Relaxed structures: CuGaS2

Biaxial strain was applied to CuGaS2 in the (001) plane. Positive strain is tensile. The atoms and the rest of the lattice relaxed, so that the only stress is the imposed one.

CuGaS2 (I-42d), relaxed in MS-PBEl (VASP):
{"group": "I-42d", "cell": {"a": 5.359, "c": 10.541}, "sites": [["Cu", "4a", 0, 0, 0], ["Ga", "4b", 0, 0, 0.5], ["S", "8d", 0.2498, 0.75, 0.125]]}

CuGaS2 (I-42d), -1.5% biaxial strain in the (001) plane, relaxed in HSE06 (our DFT code):
{"group": "I-42d", "cell": {"a": 5.285, "c": 10.713}, "sites": [["Cu", "4a", 0, 0, 0], ["Ga", "4b", 0, 0, 0.5], ["S", "8d", 0.2461, 0.75, 0.625]]}

CuGaS2 (I-42d), -1.5% biaxial strain in the (001) plane, relaxed in PBEsol (our DFT code):
{"group": "I-42d", "cell": {"a": 5.201, "c": 10.674}, "sites": [["Cu", "4a", 0, 0, 0], ["Ga", "4b", 0, 0, 0.5], ["S", "8d", 0.2445, 0.75, 0.125]]}

CuGaS2 (I-42d), -1.5% biaxial strain in the (001) plane, relaxed in r2SCAN (our DFT code):
{"group": "I-42d", "cell": {"a": 5.239, "c": 10.696}, "sites": [["Cu", "4a", 0, 0, 0], ["Ga", "4b", 0, 0, 0.5], ["S", "8d", 0.2489, 0.75, 0.125]]}

CuGaS2 (I-42d), -1.5% biaxial strain in the (001) plane, relaxed in MS-PBEl (VASP):
{"group": "I-42d", "cell": {"a": 5.28, "c": 10.745}, "sites": [["Cu", "4a", 0, 0, 0], ["Ga", "4b", 0, 0, 0.5], ["S", "8d", 0.2487, 0.75, 0.125]]}

CuGaS2 (I-42d), -0.75% biaxial strain in the (001) plane, relaxed in HSE06 (our DFT code):
{"group": "I-42d", "cell": {"a": 5.325, "c": 10.623}, "sites": [["Cu", "4a", 0, 0, 0], ["Ga", "4b", 0, 0, 0.5], ["S", "8d", 0.2454, 0.75, 0.625]]}

CuGaS2 (I-42d), -0.75% biaxial strain in the (001) plane, relaxed in PBEsol (our DFT code):
{"group": "I-42d", "cell": {"a": 5.24, "c": 10.58}, "sites": [["Cu", "4a", 0, 0, 0], ["Ga", "4b", 0, 0, 0.5], ["S", "8d", 0.2449, 0.75, 0.125]]}

CuGaS2 (I-42d), -0.75% biaxial strain in the (001) plane, relaxed in r2SCAN (our DFT code):
{"group": "I-42d", "cell": {"a": 5.279, "c": 10.604}, "sites": [["Cu", "4a", 0, 0, 0], ["Ga", "4b", 0, 0, 0.5], ["S", "8d", 0.2495, 0.75, 0.125]]}

CuGaS2 (I-42d), -0.75% biaxial strain in the (001) plane, relaxed in MS-PBEl (VASP):
{"group": "I-42d", "cell": {"a": 5.32, "c": 10.639}, "sites": [["Cu", "4a", 0, 0, 0], ["Ga", "4b", 0, 0, 0.5], ["S", "8d", 0.2492, 0.75, 0.125]]}

CuGaS2 (I-42d), +0.75% biaxial strain in the (001) plane, relaxed in HSE06 (our DFT code):
{"group": "I-42d", "cell": {"a": 5.406, "c": 10.442}, "sites": [["Cu", "4a", 0, 0, 0], ["Ga", "4b", 0, 0, 0.5], ["S", "8d", 0.244, 0.75, 0.625]]}

CuGaS2 (I-42d), +0.75% biaxial strain in the (001) plane, relaxed in PBEsol (our DFT code):
{"group": "I-42d", "cell": {"a": 5.319, "c": 10.39}, "sites": [["Cu", "4a", 0, 0, 0], ["Ga", "4b", 0, 0, 0.5], ["S", "8d", 0.2458, 0.75, 0.125]]}

CuGaS2 (I-42d), +0.75% biaxial strain in the (001) plane, relaxed in r2SCAN (our DFT code):
{"group": "I-42d", "cell": {"a": 5.359, "c": 10.42}, "sites": [["Cu", "4a", 0, 0, 0], ["Ga", "4b", 0, 0, 0.5], ["S", "8d", 0.2494, 0.75, 0.625]]}

CuGaS2 (I-42d), +0.75% biaxial strain in the (001) plane, relaxed in MS-PBEl (VASP):
{"group": "I-42d", "cell": {"a": 5.4, "c": 10.458}, "sites": [["Cu", "4a", 0, 0, 0], ["Ga", "4b", 0, 0, 0.5], ["S", "8d", 0.2496, 0.75, 0.625]]}

CuGaS2 (I-42d), +1.5% biaxial strain in the (001) plane, relaxed in HSE06 (our DFT code) (doubtful: two programs disagree under PBEsol):
{"group": "I-42d", "cell": {"a": 5.446, "c": 10.351}, "sites": [["Cu", "4a", 0, 0, 0], ["Ga", "4b", 0, 0, 0.5], ["S", "8d", 0.2432, 0.75, 0.625]]}

CuGaS2 (I-42d), +1.5% biaxial strain in the (001) plane, relaxed in PBEsol (our DFT code) (doubtful: two programs disagree under PBEsol):
{"group": "I-42d", "cell": {"a": 5.359, "c": 10.295}, "sites": [["Cu", "4a", 0, 0, 0], ["Ga", "4b", 0, 0, 0.5], ["S", "8d", 0.2463, 0.75, 0.125]]}

CuGaS2 (I-42d), +1.5% biaxial strain in the (001) plane, relaxed in r2SCAN (our DFT code) (doubtful: two programs disagree under PBEsol):
{"group": "I-42d", "cell": {"a": 5.399, "c": 10.327}, "sites": [["Cu", "4a", 0, 0, 0], ["Ga", "4b", 0, 0, 0.5], ["S", "8d", 0.2488, 0.75, 0.625]]}

CuGaS2 (I-42d), +1.5% biaxial strain in the (001) plane, relaxed in MS-PBEl (VASP):
{"group": "I-42d", "cell": {"a": 5.441, "c": 10.377}, "sites": [["Cu", "4a", 0, 0, 0], ["Ga", "4b", 0, 0, 0.5], ["S", "8d", 0.2489, 0.75, 0.625]]}

CuGaS2 (I-42d), +1.5% biaxial strain in the (001) plane, relaxed in LDA (CP2K):
{"group": "I-42d", "cell": {"a": 5.319, "c": 10.221}, "sites": [["Cu", "4a", 0, 0, 0], ["Ga", "4b", 0, 0, 0.5], ["S", "8d", 0.2453, 0.75, 0.125]]}

CuGaS2 (I-42d), +1.5% biaxial strain in the (001) plane, other dimensions held, relaxed in HSE06 (our DFT code):
{"group": "I-42d", "cell": {"a": 5.446, "c": 10.534}, "sites": [["Cu", "4a", 0, 0, 0], ["Ga", "4b", 0, 0, 0.5], ["S", "8d", 0.2426, 0.75, 0.625]]}

CuGaS2 (I-42d), +1.5% biaxial strain in the (001) plane, other dimensions held, relaxed in PBEsol (our DFT code):
{"group": "I-42d", "cell": {"a": 5.359, "c": 10.485}, "sites": [["Cu", "4a", 0, 0, 0], ["Ga", "4b", 0, 0, 0.5], ["S", "8d", 0.2464, 0.75, 0.125]]}

CuGaS2 (I-42d), +1.5% biaxial strain in the (001) plane, other dimensions held, relaxed in r2SCAN (our DFT code):
{"group": "I-42d", "cell": {"a": 5.399, "c": 10.513}, "sites": [["Cu", "4a", 0, 0, 0], ["Ga", "4b", 0, 0, 0.5], ["S", "8d", 0.2484, 0.75, 0.625]]}

CuGaS2 (I-42d), +1.5% biaxial strain in the (001) plane, other dimensions held, relaxed in MS-PBEl (VASP):
{"group": "I-42d", "cell": {"a": 5.441, "c": 10.542}, "sites": [["Cu", "4a", 0, 0, 0], ["Ga", "4b", 0, 0, 0.5], ["S", "8d", 0.2488, 0.75, 0.625]]}
